Relaxed structures: Al5P4As

One point defect at a time was put into Al5P4As: Al vacancy (site 1 of 5); F interstitial. The perfect cell has 50 atoms. Its lattice was held, and the atoms relaxed.

Al5P4As (Cm), relaxed in r2SCAN+D4:
{"group": "Cm", "cell": {"a": 12.898, "b": 3.89, "c": 9.527, "beta": 119.51}, "sites": [["Al", "2a", 0.1013, 0.5, 0.4071], ["Al", "2a", 0.199, 0, 0.801], ["Al", "2a", 0.3051, 0.5, 0.2011], ["Al", "2a", 0.399, 0, 0.5986], ["Al", "2a", 0.4956, 0.5, 0.9923], ["As", "2a", 0.1006, 0.5, 0.1506], ["P", "2a", 0.2011, 0, 0.5538], ["P", "2a", 0.2984, 0.5, 0.9483], ["P", "2a", 0.4014, 0, 0.3514], ["P", "2a", 0.4984, 0.5, 0.7459]]}

A neutral Al vacancy (site 1 of 5) in Al5P4As (Cm), 50-atom cell, spin-polarized, relaxed in r2SCAN (doubtful: the run may have ended in a false, metastable or unconverged electronic or spin state):
49
Lattice="4.7056 0 -8.3173 -8.2327 0 -8.3161 6.4691 9.7553 -0.0006" pbc="T T T"
P -1.158 3.906 -16.236
Al -0.459 5.853 -15.021
P 1.854 5.853 -14.609
P 1.747 9.708 -14.514
Al -4.101 1.922 -13.302
Al 2.316 3.98 -13.301
Al 2.316 7.727 -13.301
P -1.755 1.971 -12.903
P 4.672 7.829 -12.892
Al -1.156 0.016 -11.68
Al -1.155 3.972 -11.726
Al -1.155 7.735 -11.726
P 1.161 3.894 -11.216
P 1.161 7.813 -11.216
P 7.654 9.745 -11.238
Al -4.765 0.014 -9.974
Al 1.704 1.937 -9.974
Al 1.669 5.853 -9.979
As -2.351 4.313 -9.587
As -2.351 7.393 -9.587
As -2.352 0.156 -9.54
As 4.117 1.795 -9.54
As 4.096 5.853 -9.545
Al 4.729 3.842 -8.257
Al 4.729 7.865 -8.257
Al -1.742 2.196 -8.213
Al -1.742 9.511 -8.213
P 0.589 1.972 -7.871
P 7.075 7.8 -7.92
P 0.589 9.734 -7.871
P 0.697 5.853 -7.826
Al -5.294 1.968 -6.667
Al 7.644 9.739 -6.668
Al 1.19 3.89 -6.611
Al 1.19 7.816 -6.611
P -2.958 1.998 -6.197
P 3.541 3.879 -6.206
P 3.541 7.827 -6.206
Al -2.337 0.029 -4.986
Al 4.133 5.853 -5.013
P 6.493 5.853 -4.708
P -0.034 3.877 -4.575
P 6.478 9.736 -4.587
Al 0.607 1.935 -3.363
Al 0.548 5.853 -3.399
P 2.868 5.853 -2.991
P 2.949 1.961 -2.92
Al 3.465 3.962 -1.707
Al 3.465 7.745 -1.707

A neutral Al vacancy (site 1 of 5) in Al5P4As (Cm), 50-atom cell, spin-polarized, relaxed in PBEsol:
49
Lattice="4.6994 0 -8.3057 -8.221 0 -8.304 6.4602 9.7431 -0.0009" pbc="T T T"
P -1.151 3.894 -16.223
Al -0.468 5.846 -15.027
P 1.853 5.846 -14.606
P 1.748 9.696 -14.493
Al -4.089 1.927 -13.289
Al 2.326 3.965 -13.278
Al 2.326 7.727 -13.278
P -1.746 1.976 -12.877
P 4.676 7.822 -12.889
Al -1.145 0.014 -11.666
Al -1.15 3.972 -11.687
Al -1.15 7.72 -11.687
P -5.265 1.962 -11.223
P 1.168 3.91 -11.187
P 1.168 7.782 -11.187
P 7.656 9.73 -11.225
Al -4.752 0.013 -9.962
Al 1.708 1.936 -9.963
Al 1.635 5.846 -9.876
As -2.338 0.183 -9.524
As 4.122 1.765 -9.525
As -2.338 4.409 -9.529
As 4.083 5.846 -9.532
As -2.338 7.283 -9.529
Al 4.722 3.83 -8.25
Al 4.722 7.862 -8.25
Al -1.725 2.229 -8.196
Al -1.725 9.463 -8.196
P 0.603 1.99 -7.856
P 7.07 7.798 -7.919
P 0.603 9.702 -7.856
P 0.462 5.846 -7.832
Al -5.286 1.958 -6.658
Al 7.634 9.734 -6.659
Al 1.187 3.956 -6.641
Al 1.187 7.736 -6.641
P -2.952 1.996 -6.187
P 3.536 3.878 -6.203
P 3.536 7.814 -6.203
Al -2.328 0.022 -4.984
Al 4.138 5.846 -5.017
P 6.503 5.846 -4.698
P -0.024 3.869 -4.584
P 6.475 9.716 -4.573
Al 0.615 1.935 -3.362
Al 0.531 5.846 -3.401
P 2.858 5.846 -3.001
Al 3.475 3.966 -1.716
Al 3.475 7.726 -1.716

A neutral Al vacancy (site 1 of 5) in Al5P4As (Cm), 50-atom cell, spin-polarized, relaxed in r2SCAN+D4 (doubtful: the run may have ended in a false, metastable or unconverged electronic or spin state):
49
Lattice="4.6911 0 -8.2917 -8.2073 0 -8.2904 6.4492 9.7253 -0.0006" pbc="T T T"
P -1.152 3.892 -16.194
Al -0.452 5.835 -14.991
P 1.859 5.835 -14.562
P 1.741 9.676 -14.47
Al -4.087 1.916 -13.265
Al 2.313 3.963 -13.253
Al 2.313 7.707 -13.253
P -1.749 1.968 -12.86
P 4.66 7.81 -12.849
Al -1.151 3.966 -11.689
Al -1.151 7.705 -11.689
Al -1.149 0.02 -11.64
P 1.158 3.885 -11.175
P 1.158 7.785 -11.175
P 7.636 9.715 -11.204
Al -4.747 0.014 -9.941
Al 1.702 1.931 -9.942
Al 1.651 5.835 -9.925
As -2.342 4.344 -9.555
As -2.342 7.326 -9.555
As -2.341 0.171 -9.507
As 4.108 1.775 -9.507
As 4.077 5.835 -9.512
Al -1.734 2.209 -8.187
Al 4.714 3.825 -8.235
Al 4.714 7.845 -8.235
Al -1.734 9.461 -8.187
P 7.055 7.778 -7.903
P 0.589 1.971 -7.845
P 0.637 5.835 -7.795
P 0.589 9.699 -7.845
Al -5.279 1.961 -6.647
Al 1.184 3.89 -6.592
Al 1.184 7.78 -6.592
Al 7.619 9.709 -6.648
P -2.95 1.995 -6.179
P 3.53 3.867 -6.19
P 3.53 7.804 -6.19
Al -2.329 0.029 -4.974
Al 4.124 5.835 -5.005
P 6.481 5.835 -4.705
P -0.032 3.861 -4.557
P 6.459 9.702 -4.57
Al 0.538 5.835 -3.387
Al 0.609 1.925 -3.349
P 2.855 5.835 -2.991
P 2.945 1.955 -2.912
Al 3.457 3.954 -1.709
Al 3.457 7.717 -1.709

A neutral F interstitial in Al5P4As (Cm), 50-atom cell, relaxed in r2SCAN:
51
Lattice="4.7056 0 -8.3173 -8.2327 0 -8.3161 6.4691 9.7553 -0.0006" pbc="T T T"
P -1.183 3.861 -16.243
P 1.697 5.766 -14.492
Al 2.346 7.766 -13.336
P -1.777 1.932 -12.936
P 4.706 7.766 -12.913
Al -1.17 3.875 -11.688
Al 5.29 9.731 -11.729
P 1.159 7.766 -11.253
P 7.602 9.741 -11.287
P 1.163 3.844 -11.245
Al 8.083 7.766 -10.074
Al 1.728 1.895 -10
Al 1.708 5.802 -10.019
Al 1.708 9.73 -10.019
As 4.112 5.791 -9.589
As 4.112 9.741 -9.589
As 4.129 1.778 -9.536
As -2.341 3.998 -9.535
Al -1.758 1.975 -8.281
Al 4.711 3.802 -8.282
Al 4.721 7.766 -8.267
Al -1.687 6.09 -8.134
Al -1.687 9.441 -8.134
P -5.808 0.007 -7.909
P 0.58 1.916 -7.926
P 0.662 5.769 -7.91
P 7.065 7.766 -7.925
F -1.292 7.766 -7.273
Al -5.272 1.942 -6.673
Al 1.197 3.835 -6.674
Al 7.632 5.798 -6.702
Al 1.175 7.766 -6.687
Al 7.632 9.733 -6.702
P 3.46 0.011 -6.175
P -2.941 1.91 -6.228
P 3.528 3.866 -6.229
P 3.524 7.766 -6.226
Al 4.106 1.94 -4.983
Al -2.363 3.837 -4.983
Al 4.114 5.82 -5.008
Al 4.114 9.712 -5.008
P 6.46 5.793 -4.651
P 6.46 9.739 -4.651
P -0.014 3.845 -4.62
Al 7.088 7.766 -3.498
Al 0.593 1.902 -3.371
Al 0.584 5.801 -3.412
P 2.896 5.791 -2.969
P 2.927 1.933 -2.928
Al 3.492 3.882 -1.684
As 5.766 7.766 -1.486

A neutral F interstitial in Al5P4As (Cm), 50-atom cell, relaxed in PBEsol:
51
Lattice="4.6994 0 -8.3057 -8.221 0 -8.304 6.4602 9.7431 -0.0009" pbc="T T T"
P -1.183 3.857 -16.221
P 1.693 5.752 -14.473
Al 2.357 7.756 -13.344
P -1.774 1.929 -12.92
P 4.707 7.756 -12.887
Al -1.172 3.867 -11.67
Al 5.287 9.722 -11.713
P 1.166 7.756 -11.254
P 7.596 9.731 -11.266
P 1.16 3.838 -11.23
Al 8.075 7.756 -10.057
Al 1.731 1.897 -9.985
Al 1.703 5.8 -10.014
Al 1.703 9.713 -10.014
As 4.106 5.787 -9.575
As 4.106 9.726 -9.575
As 4.128 1.771 -9.513
As -2.332 3.998 -9.512
Al -1.76 1.971 -8.272
Al 4.701 3.798 -8.273
Al 4.712 7.756 -8.25
Al -1.689 6.066 -8.132
Al -1.689 9.447 -8.132
P -5.8 0.011 -7.902
P 0.578 1.913 -7.916
P 0.66 5.758 -7.903
P 7.056 7.756 -7.91
F -1.272 7.756 -7.223
Al -5.264 1.942 -6.665
Al 1.197 3.827 -6.666
Al 7.619 5.79 -6.693
Al 1.151 7.756 -6.685
Al 7.619 9.722 -6.693
P 3.454 0.017 -6.169
P -2.937 1.903 -6.217
P 3.523 3.866 -6.218
P 3.503 7.756 -6.217
Al 4.1 1.941 -4.976
Al -2.36 3.828 -4.976
Al 4.106 5.818 -5.001
Al 4.106 9.694 -5.001
P -0.013 3.841 -4.615
P 6.45 5.785 -4.642
P 6.45 9.727 -4.642
Al 7.083 7.756 -3.494
Al 0.589 1.903 -3.365
Al 0.587 5.791 -3.407
P 2.897 5.782 -2.96
P 2.921 1.931 -2.925
Al 3.492 3.872 -1.681
As 5.768 7.756 -1.47

A neutral F interstitial in Al5P4As (Cm), 50-atom cell, relaxed in r2SCAN+D4:
51
Lattice="4.6911 0 -8.2917 -8.2073 0 -8.2904 6.4492 9.7253 -0.0006" pbc="T T T"
P -1.18 3.849 -16.193
P 1.691 5.747 -14.447
Al 2.339 7.742 -13.297
P -1.772 1.926 -12.896
P 4.692 7.742 -12.872
Al -1.167 3.863 -11.651
Al 5.273 9.702 -11.693
P 7.579 9.712 -11.252
P 1.16 3.831 -11.21
P 1.156 7.742 -11.219
Al 1.724 1.889 -9.969
Al 1.703 5.785 -9.989
Al 8.058 7.742 -10.044
Al 1.703 9.7 -9.989
As 4.1 5.773 -9.56
As 4.1 9.711 -9.56
As 4.117 1.77 -9.504
As -2.332 3.989 -9.504
Al -1.753 1.97 -8.256
Al 4.696 3.789 -8.257
Al 4.706 7.742 -8.242
Al -1.682 6.069 -8.111
Al -1.682 9.415 -8.111
P -5.789 0.009 -7.885
P 0.578 1.91 -7.902
P 0.66 5.75 -7.886
P 7.044 7.742 -7.901
F -1.284 7.742 -7.246
Al -5.256 1.937 -6.652
Al 1.193 3.822 -6.653
Al 7.608 5.781 -6.682
Al 1.169 7.742 -6.667
Al 7.608 9.704 -6.682
P 3.449 0.012 -6.156
P -2.932 1.904 -6.209
P 3.517 3.855 -6.209
P 3.511 7.742 -6.207
Al 4.093 1.935 -4.968
Al -2.356 3.824 -4.967
Al 4.101 5.803 -4.993
Al 4.101 9.681 -4.993
P -0.014 3.833 -4.605
P 6.44 5.775 -4.637
P 6.44 9.709 -4.637
Al 7.067 7.742 -3.488
Al 0.591 1.896 -3.36
Al 0.582 5.782 -3.402
P 2.888 5.773 -2.96
P 2.918 1.928 -2.919
Al 3.482 3.87 -1.678
As 5.749 7.742 -1.481
